Relaxed structures: B7N6P

In B7N6P, every P atom was replaced by As or Sb. Each began in the structure of B7N6P, and the atoms and the lattice relaxed within its symmetry.

B7N6P (R3m), relaxed in PBEsol (our DFT code):
{"group": "R3m", "cell": {"a": 2.614, "c": 46.291}, "sites": [["B", "3a", 0, 0, 0.0059], ["B", "3a", 0, 0, 0.1403], ["B", "3a", 0, 0, 0.2951], ["B", "3a", 0, 0, 0.4288], ["B", "3a", 0, 0, 0.5631], ["B", "3a", 0, 0, 0.7174], ["B", "3a", 0, 0, 0.8517], ["N", "3a", 0, 0, 0.0396], ["N", "3a", 0, 0, 0.174], ["N", "3a", 0, 0, 0.3282], ["N", "3a", 0, 0, 0.4625], ["N", "3a", 0, 0, 0.7511], ["N", "3a", 0, 0, 0.8857], ["P", "3a", 0, 0, 0.6066]]}

B7N6P (R3m), relaxed in mBEEF (VASP):
{"group": "R3m", "cell": {"a": 2.617, "c": 46.201}, "sites": [["B", "3a", 0, 0, 0.0057], ["B", "3a", 0, 0, 0.1404], ["B", "3a", 0, 0, 0.2947], ["B", "3a", 0, 0, 0.4288], ["B", "3a", 0, 0, 0.5635], ["B", "3a", 0, 0, 0.7173], ["B", "3a", 0, 0, 0.8519], ["N", "3a", 0, 0, 0.0394], ["N", "3a", 0, 0, 0.1742], ["N", "3a", 0, 0, 0.328], ["N", "3a", 0, 0, 0.4625], ["N", "3a", 0, 0, 0.751], ["N", "3a", 0, 0, 0.8859], ["P", "3a", 0, 0, 0.6067]]}

B7N6P (R3m), relaxed in HSE06 (our DFT code):
{"group": "R3m", "cell": {"a": 2.625, "c": 45.898}, "sites": [["B", "3a", 0, 0, 0.1479], ["B", "3a", 0, 0, 0.2829], ["B", "3a", 0, 0, 0.4362], ["B", "3a", 0, 0, 0.5712], ["B", "3a", 0, 0, 0.7059], ["B", "3a", 0, 0, 0.8595], ["B", "3a", 0, 0, 0.9947], ["N", "3a", 0, 0, 0.1138], ["N", "3a", 0, 0, 0.249], ["N", "3a", 0, 0, 0.5373], ["N", "3a", 0, 0, 0.6723], ["N", "3a", 0, 0, 0.8256], ["N", "3a", 0, 0, 0.9607], ["P", "3a", 0, 0, 0.3928]]}

B7N6As (R3m), unstable to distortion according to a learned potential, relaxed in PBEsol (our DFT code):
{"group": "R3m", "cell": {"a": 2.553, "c": 53.496}, "sites": [["As", "3a", 0, 0, 0.4121], ["B", "3a", 0, 0, 0.1579], ["B", "3a", 0, 0, 0.2745], ["B", "3a", 0, 0, 0.4526], ["B", "3a", 0, 0, 0.5689], ["B", "3a", 0, 0, 0.6849], ["B", "3a", 0, 0, 0.8634], ["B", "3a", 0, 0, 0.9801], ["N", "3a", 0, 0, 0.1286], ["N", "3a", 0, 0, 0.2454], ["N", "3a", 0, 0, 0.5398], ["N", "3a", 0, 0, 0.6566], ["N", "3a", 0, 0, 0.8343], ["N", "3a", 0, 0, 0.951]]}

B7N6As (R3m), unstable to distortion according to a learned potential, relaxed in HSE06 (our DFT code):
{"group": "R3m", "cell": {"a": 2.548, "c": 54.112}, "sites": [["As", "3a", 0, 0, 0.586], ["B", "3a", 0, 0, 0.0212], ["B", "3a", 0, 0, 0.1363], ["B", "3a", 0, 0, 0.3169], ["B", "3a", 0, 0, 0.4312], ["B", "3a", 0, 0, 0.546], ["B", "3a", 0, 0, 0.7262], ["B", "3a", 0, 0, 0.8413], ["N", "3a", 0, 0, 0.0499], ["N", "3a", 0, 0, 0.165], ["N", "3a", 0, 0, 0.3449], ["N", "3a", 0, 0, 0.46], ["N", "3a", 0, 0, 0.755], ["N", "3a", 0, 0, 0.8702]]}

B7N6Sb (R3m), unstable to distortion according to a learned potential, relaxed in PBEsol (our DFT code):
{"group": "R3m", "cell": {"a": 2.613, "c": 53.449}, "sites": [["B", "3a", 0, 0, 0.0198], ["B", "3a", 0, 0, 0.1362], ["B", "3a", 0, 0, 0.315], ["B", "3a", 0, 0, 0.4307], ["B", "3a", 0, 0, 0.5466], ["B", "3a", 0, 0, 0.7253], ["B", "3a", 0, 0, 0.8416], ["N", "3a", 0, 0, 0.049], ["N", "3a", 0, 0, 0.1654], ["N", "3a", 0, 0, 0.3435], ["N", "3a", 0, 0, 0.4599], ["N", "3a", 0, 0, 0.7544], ["N", "3a", 0, 0, 0.871], ["Sb", "3a", 0, 0, 0.5916]]}

B7N6Sb (R3m), unstable to distortion according to a learned potential, relaxed in mBEEF (VASP):
{"group": "R3m", "cell": {"a": 2.615, "c": 54.071}, "sites": [["B", "3a", 0, 0, 0.159], ["B", "3a", 0, 0, 0.2742], ["B", "3a", 0, 0, 0.4544], ["B", "3a", 0, 0, 0.5691], ["B", "3a", 0, 0, 0.6834], ["B", "3a", 0, 0, 0.8641], ["B", "3a", 0, 0, 0.9792], ["N", "3a", 0, 0, 0.13], ["N", "3a", 0, 0, 0.2454], ["N", "3a", 0, 0, 0.5403], ["N", "3a", 0, 0, 0.6554], ["N", "3a", 0, 0, 0.8352], ["N", "3a", 0, 0, 0.9504], ["Sb", "3a", 0, 0, 0.41]]}

B7N6Sb (R3m), unstable to distortion according to a learned potential, relaxed in HSE06 (our DFT code):
{"group": "R3m", "cell": {"a": 2.61, "c": 53.844}, "sites": [["B", "3a", 0, 0, 0.159], ["B", "3a", 0, 0, 0.2742], ["B", "3a", 0, 0, 0.4543], ["B", "3a", 0, 0, 0.5691], ["B", "3a", 0, 0, 0.6836], ["B", "3a", 0, 0, 0.864], ["B", "3a", 0, 0, 0.9793], ["N", "3a", 0, 0, 0.1299], ["N", "3a", 0, 0, 0.2453], ["N", "3a", 0, 0, 0.5402], ["N", "3a", 0, 0, 0.6555], ["N", "3a", 0, 0, 0.8352], ["N", "3a", 0, 0, 0.9504], ["Sb", "3a", 0, 0, 0.41]]}
